Relaxed structures: AuAg2

One point defect at a time was put into AuAg2: Ag vacancy (site 2 of 8); Au vacancy (site 2 of 4). The perfect cell has 36 atoms. Its lattice was held, and the atoms relaxed.

AuAg2 (Cm), relaxed in PBEsol:
{"group": "Cm", "cell": {"a": 14.834, "b": 2.878, "c": 10.65, "beta": 117.67}, "sites": [["Ag", "2a", 0.0139, 0, 0.3744], ["Ag", "2a", 0.1806, 0.5, 0.3742], ["Ag", "2a", 0.1815, 0, 0.8752], ["Ag", "2a", 0.3188, 0, 0.6243], ["Ag", "2a", 0.32, 0.5, 0.1255], ["Ag", "2a", 0.3472, 0.5, 0.8761], ["Ag", "2a", 0.3473, 0, 0.3746], ["Ag", "2a", 0.4856, 0, 0.126], ["Au", "2a", 0.0138, 0.5, 0.8758], ["Au", "2a", 0.1534, 0.5, 0.6242], ["Au", "2a", 0.1535, 0, 0.1261], ["Au", "2a", 0.4845, 0.5, 0.6235]]}

A neutral Ag vacancy (site 2 of 8) in AuAg2 (Cm), 36-atom cell, relaxed in PBEsol:
35
Lattice="-7.417 -4.3165 0.0001 -7.417 4.3165 0.0001 4.9447 0 -9.4321" pbc="T T T"
Ag 1.658 0 -8.25
Ag -3.299 -2.873 -8.243
Ag -5.748 -1.437 -8.238
Au -0.814 -1.424 -8.214
Au -8.231 0 -8.238
Ag -3.267 0 -8.197
Ag -5.748 1.437 -8.238
Au -0.814 1.424 -8.214
Ag -3.299 2.873 -8.243
Ag -6.625 -2.896 -5.902
Ag -9.064 -1.47 -5.908
Ag -4.093 -1.422 -5.892
Ag -11.54 0 -5.902
Ag -6.592 0 -5.9
Ag -4.093 1.422 -5.892
Ag -9.064 1.47 -5.908
Ag -6.625 2.896 -5.902
Au -3.283 -2.871 -3.552
Au -5.798 -1.444 -3.556
Ag -0.852 -1.424 -3.574
Ag -8.253 0 -3.552
Au -3.288 0 -3.561
Au 1.618 0 -3.558
Au -5.798 1.444 -3.556
Ag -0.852 1.424 -3.574
Au -3.283 2.871 -3.552
Au -6.598 -2.877 -1.173
Ag -9.067 -1.436 -1.167
Ag -4.107 -1.443 -1.176
Ag -11.524 0 -1.184
Au -6.594 0 -1.16
Ag -1.654 0 -1.177
Ag -9.067 1.436 -1.167
Ag -4.107 1.443 -1.176
Au -6.598 2.877 -1.173

A neutral Au vacancy (site 2 of 4) in AuAg2 (Cm), 36-atom cell, relaxed in PBEsol:
35
Lattice="-7.417 -4.3165 0.0001 -7.417 4.3165 0.0001 4.9447 0 -9.4321" pbc="T T T"
Ag -3.303 -2.871 -8.252
Ag -5.761 -1.438 -8.255
Au -0.83 -1.42 -8.285
Au -8.235 0 -8.254
Ag -3.287 0 -8.282
Ag 1.646 0 -8.254
Ag -5.761 1.438 -8.255
Au -0.83 1.42 -8.285
Ag -3.303 2.871 -8.252
Ag -6.591 -2.878 -5.896
Ag -9.061 -1.437 -5.905
Ag -4.119 -1.439 -5.899
Ag -11.538 0 -5.905
Ag -6.591 0 -5.882
Ag -1.644 0 -5.913
Ag -9.061 1.437 -5.905
Ag -4.119 1.439 -5.899
Ag -6.591 2.878 -5.896
Au -3.279 -2.879 -3.537
Au -5.793 -1.423 -3.508
Ag -0.827 -1.443 -3.54
Ag -8.228 0 -3.507
Au -3.291 0 -3.539
Au 1.63 0 -3.533
Au -5.793 1.423 -3.508
Ag -0.827 1.443 -3.54
Au -3.279 2.879 -3.537
Au -6.596 -2.833 -1.171
Ag -9.042 -1.425 -1.17
Ag -4.148 -1.418 -1.177
Ag -11.521 0 -1.176
Ag -1.653 0 -1.171
Ag -9.042 1.425 -1.17
Ag -4.148 1.418 -1.177
Au -6.596 2.833 -1.171
